Monoclinic Ag10Cu3Au from first principles

This crystal was modelled from Ag5Cu2 (R-3m) by replacing 25% of the Cu by Au in an ordered pattern.

VASP relaxed the cell in PBEsol, with PBE PAW potentials (Cu, Ag, Au), a 500 eV cutoff, Gaussian smearing of 0.1 eV. A copy was also relaxed with the machine-learned potential PET-OMat-S.

Computing times, on virtual CPUs of a shared Intel Xeon server
Method | k-points | One run
PBEsol (VASP) | 15×9×3 | 3.8 min on 12 CPUs
PET-OMat-S | n/a | under 1 s on 1 CPU
One run is the wall time to compute the 14-atom cell from scratch, at fixed geometry with those k-points, plus any analysis of its bands, orbitals and charges, which differs between methods.

The density of states is a broadened average over interpolated bands, and can be 20% or more from the value at the Fermi level itself. The k-mesh alone changes the proportions of a cell here by 1.0%, so axial ratios and single lattice constants are uncertain by about that much.

Formation energy (eV/atom): PBEsol gives 0.032, PET-OMat-S gives 0.031
Volume per atom (Å³): PBEsol gives 15.61, PET-OMat-S gives 16.63
Bulk modulus (GPa): PET-OMat-S gives 96
Density of states within 0.4 eV of E_F (states/eV per atom): PBEsol gives 0.27

It has no band gap in PBEsol.

At 0 K, PET-OMat-S finds no imaginary vibration in a supercell of 56 atoms. In PBEsol it is unstable against its elements.

data_Ag10Cu3Au
_symmetry_space_group_name_H-M 'Pm'
_symmetry_Int_Tables_number 6
_cell_length_a 4.885
_cell_length_b 2.82
_cell_length_c 15.95
_cell_angle_alpha 90
_cell_angle_beta 95.88
_cell_angle_gamma 90
loop_
_atom_site_label
_atom_site_fract_x
_atom_site_fract_y
_atom_site_fract_z
Au1 0.8543 0 0.5571
Cu1 0.3531 0.5 0.5614
Cu2 0.1689 0 0.4358
Cu3 0.6194 0.5 0.4322
Ag1 0 0 0.0009
Ag2 0.5012 0.5 0.0016
Ag3 0.7187 0 0.1515
Ag4 0.2159 0.5 0.1499
Ag5 0.2847 0 0.8522
Ag6 0.7832 0.5 0.8513
Ag7 0.0704 0.5 0.7039
Ag8 0.5641 0 0.7011
Ag9 0.9343 0.5 0.3034
Ag10 0.4318 0 0.2978